Relaxed structures: Ta3Nb4C2N5

The amount of S in Ta3Nb4C2N5 was varied, by putting it in place of one N atom (site 1 of 5) in cells of 42 and 14 atoms. In each cell the atoms and the lattice relaxed.

Ta3Nb4C2N5 (P3m1), relaxed in vdW-DF3-opt2 (Quantum ESPRESSO):
{"group": "P3m1", "cell": {"a": 2.97, "c": 20.094}, "sites": [["C", "1b", "1/3", "2/3", 0.2857], ["C", "1b", "1/3", "2/3", 0.7148], ["N", "1b", "1/3", "2/3", 0.0001], ["N", "1b", "1/3", "2/3", 0.1411], ["N", "1b", "1/3", "2/3", 0.43], ["N", "1b", "1/3", "2/3", 0.5696], ["N", "1b", "1/3", "2/3", 0.8585], ["Nb", "1c", "2/3", "1/3", 0.0714], ["Nb", "1c", "2/3", "1/3", 0.2146], ["Nb", "1c", "2/3", "1/3", 0.6437], ["Nb", "1c", "2/3", "1/3", 0.9289], ["Ta", "1c", "2/3", "1/3", 0.3562], ["Ta", "1c", "2/3", "1/3", 0.5002], ["Ta", "1c", "2/3", "1/3", 0.7853]]}

S substituting for N (site 1 of 5) in Ta3Nb4C2N5 (P3m1), 6.67% S, relaxed in r2SCAN (our DFT code):
{"group": "P31m", "cell": {"a": 5.185, "c": 20.248}, "sites": [["C", "1a", 0, 0, 0.2881], ["C", "1a", 0, 0, 0.7129], ["C", "2b", "1/3", "2/3", 0.2881], ["C", "2b", "1/3", "2/3", 0.7129], ["N", "1a", 0, 0, 0.1439], ["N", "1a", 0, 0, 0.4307], ["N", "1a", 0, 0, 0.5686], ["N", "1a", 0, 0, 0.8554], ["N", "2b", "1/3", "2/3", 0.1444], ["N", "2b", "1/3", "2/3", 0.4307], ["N", "2b", "1/3", "2/3", 0.5686], ["N", "2b", "1/3", "2/3", 0.855], ["N", "2b", "1/3", "2/3", 0.9999], ["Nb", "3c", 0, 0.3324, 0.2179], ["Nb", "3c", 0, 0.3334, 0.6425], ["Nb", "3c", 0, 0.3496, 0.0753], ["Nb", "3c", 0, 0.35, 0.925], ["S", "1a", 0, 0, 0], ["Ta", "3c", 0, 0.3324, 0.7821], ["Ta", "3c", 0, 0.3333, 0.5002], ["Ta", "3c", 0, 0.3334, 0.3575]]}

S substituting for N (site 1 of 5) in Ta3Nb4C2N5 (P3m1), 6.67% S, relaxed in PBEsol (our DFT code):
{"group": "P31m", "cell": {"a": 5.153, "c": 20.133}, "sites": [["C", "1a", 0, 0, 0.2878], ["C", "1a", 0, 0, 0.7128], ["C", "2b", "1/3", "2/3", 0.2877], ["C", "2b", "1/3", "2/3", 0.7128], ["N", "1a", 0, 0, 0.1437], ["N", "1a", 0, 0, 0.4306], ["N", "1a", 0, 0, 0.5689], ["N", "1a", 0, 0, 0.8558], ["N", "2b", "1/3", "2/3", 0], ["N", "2b", "1/3", "2/3", 0.1447], ["N", "2b", "1/3", "2/3", 0.4306], ["N", "2b", "1/3", "2/3", 0.5689], ["N", "2b", "1/3", "2/3", 0.855], ["Nb", "3c", 0, 0.3324, 0.2174], ["Nb", "3c", 0, 0.3334, 0.6423], ["Nb", "3c", 0, 0.3498, 0.0752], ["Nb", "3c", 0, 0.35, 0.9252], ["S", "1a", 0, 0, 0.0001], ["Ta", "3c", 0, 0.3325, 0.7825], ["Ta", "3c", 0, 0.3333, 0.5002], ["Ta", "3c", 0, 0.3334, 0.3575]]}

S substituting for N (site 1 of 5) in Ta3Nb4C2N5 (P3m1), 6.67% S, relaxed in HSE06 (our DFT code):
{"group": "P31m", "cell": {"a": 5.161, "c": 20.143}, "sites": [["C", "1a", 0, 0, 0.2875], ["C", "1a", 0, 0, 0.7128], ["C", "2b", "1/3", "2/3", 0.2875], ["C", "2b", "1/3", "2/3", 0.7128], ["N", "1a", 0, 0, 0.1435], ["N", "1a", 0, 0, 0.4304], ["N", "1a", 0, 0, 0.5691], ["N", "1a", 0, 0, 0.856], ["N", "2b", "1/3", "2/3", 0], ["N", "2b", "1/3", "2/3", 0.144], ["N", "2b", "1/3", "2/3", 0.4304], ["N", "2b", "1/3", "2/3", 0.5691], ["N", "2b", "1/3", "2/3", 0.8557], ["Nb", "3c", 0, 0.3324, 0.2177], ["Nb", "3c", 0, 0.3334, 0.6426], ["Nb", "3c", 0, 0.3496, 0.0752], ["Nb", "3c", 0, 0.3499, 0.9252], ["S", "1a", 0, 0, 0.0001], ["Ta", "3c", 0, 0.3324, 0.7822], ["Ta", "3c", 0, 0.3333, 0.5003], ["Ta", "3c", 0, 0.3334, 0.3573]]}

S substituting for N (site 1 of 5) in Ta3Nb4C2N5 (P3m1), 20% S, relaxed in r2SCAN (our DFT code):
14
Lattice="3.0165 0 0 -1.5082 2.6123 0 0 0 20.672" pbc="T T T"
S 0 1.742 0.001
Nb 1.508 0.871 1.76
N 0 1.742 3.137
Nb 1.508 0.871 4.637
C 0 1.742 6.051
Ta 1.508 0.871 7.461
N 0 1.742 8.936
Ta 1.508 0.871 10.341
N 0 1.742 11.721
Nb 1.508 0.871 13.211
C 0 1.742 14.643
Ta 1.508 0.871 16.035
N 0 1.742 17.519
Nb 1.508 0.871 18.917

S substituting for N (site 1 of 5) in Ta3Nb4C2N5 (P3m1), 20% S, relaxed in PBEsol (our DFT code):
14
Lattice="2.9961 0 0 -1.4981 2.5947 0 0 0 20.5487" pbc="T T T"
S 0 1.73 0.002
Nb 1.498 0.865 1.744
N 0 1.73 3.123
Nb 1.498 0.865 4.596
C 0 1.73 6.007
Ta 1.498 0.865 7.415
N 0 1.73 8.88
Ta 1.498 0.865 10.279
N 0 1.73 11.658
Nb 1.498 0.865 13.131
C 0 1.73 14.554
Ta 1.498 0.865 15.95
N 0 1.73 17.415
Nb 1.498 0.865 18.813

S substituting for N (site 1 of 5) in Ta3Nb4C2N5 (P3m1), 20% S, relaxed in vdW-DF3-opt2 (Quantum ESPRESSO):
14
Lattice="3.0098 0 0 -1.5049 2.6066 0 0 0 20.6761" pbc="T T T"
S 0 1.738 0.002
Nb 1.505 0.869 1.761
N 0 1.738 3.146
Nb 1.505 0.869 4.631
C 0 1.738 6.047
Ta 1.505 0.869 7.462
N 0 1.738 8.936
Ta 1.505 0.869 10.343
N 0 1.738 11.73
Nb 1.505 0.869 13.211
C 0 1.738 14.642
Ta 1.505 0.869 16.043
N 0 1.738 17.519
Nb 1.505 0.869 18.922

S substituting for N (site 1 of 5) in Ta3Nb4C2N5 (P3m1), 20% S, relaxed in r2SCAN+SOC (our DFT code):
14
Lattice="3.0158 0 0 -1.5079 2.6117 0 0 0 20.6707" pbc="T T T"
S 0 1.741 0.001
Nb 1.508 0.871 1.76
N 0 1.741 3.137
Nb 1.508 0.871 4.637
C 0 1.741 6.052
Ta 1.508 0.871 7.461
N 0 1.741 8.935
Ta 1.508 0.871 10.339
N 0 1.741 11.72
Nb 1.508 0.871 13.21
C 0 1.741 14.642
Ta 1.508 0.871 16.033
N 0 1.741 17.516
Nb 1.508 0.871 18.915

S substituting for N (site 1 of 5) in Ta3Nb4C2N5 (P3m1), 20% S, relaxed in HSE06 (our DFT code):
14
Lattice="3.0023 0 0 -1.5012 2.6001 0 0 0 20.5665" pbc="T T T"
S 0 1.733 0.003
Nb 1.501 0.867 1.746
N 0 1.733 3.108
Nb 1.501 0.867 4.603
C 0 1.733 6.003
Ta 1.501 0.867 7.417
N 0 1.733 8.886
Ta 1.501 0.867 10.289
N 0 1.733 11.673
Nb 1.501 0.867 13.147
C 0 1.733 14.568
Ta 1.501 0.867 15.961
N 0 1.733 17.447
Nb 1.501 0.867 18.829
